Hexagonal WNbAlN3 from first principles

WNbAlN3 was derived from TaNbVN3 (P-6; itself made from TaN by substitution) by replacing V by Al, then replacing Ta by W.

PBE: plane-wave DFT (GPAW), gave the structure
MACE-MPA-0: machine-learned potential, relaxed for itself
PW91: plane-wave DFT (VASP), relaxed for itself

Computing times, on virtual CPUs of a shared server
Method | k-points | One run
PBE (GPAW) | 9×9×13 | 3.8 min on 2 CPUs
PW91 (VASP) | 9×9×13 | not given
r2SCAN+rVV10 (VASP) | 9×9×13 | not given
MACE-MPA-0 | n/a | under 1 s on 1 CPU
One run is the wall time to compute the 6-atom cell from scratch, at fixed geometry with those k-points, plus any analysis of its bands, orbitals and charges, which differs between methods.

A machine-learned potential finds that this structure, once disturbed, distorts and gains at least 10 meV per atom. The density of states is a broadened average over interpolated bands, and can be 20% or more from the value at the Fermi level itself.

The crystal is hexagonal (P-6). Its primitive cell in fractional coordinates:
a, b, c = 5.06, 5.06, 2.93 Å; α, β, γ = 90°, 90°, 120°
N 0.3602 0.9923 0
N 0.6321 0.6398 0
N 0.0077 0.3679 0
Al 0 0 0
Nb 0.6667 0.3333 0.5
W 0.3333 0.6667 0.5

At 0 K, MACE-MPA-0 finds it unstable, with imaginary vibration in a supercell of 48 atoms (down to 115i cm⁻¹).

Property | Method and value
Formation energy (eV/atom) | PBE gives −0.615, MACE-MPA-0 gives −0.674, PW91 gives −0.688
Volume per atom (Å³) | PBE gives 10.83, MACE-MPA-0 gives 10.54, PW91 gives 10.89
Bulk modulus (GPa) | MACE-MPA-0 gives 306
Density of states at E_F (states/eV per atom) | PBE gives 0.28, PW91 gives 0.28

It has no band gap in PBE, and the states at the Fermi level are mainly W d and Nb d.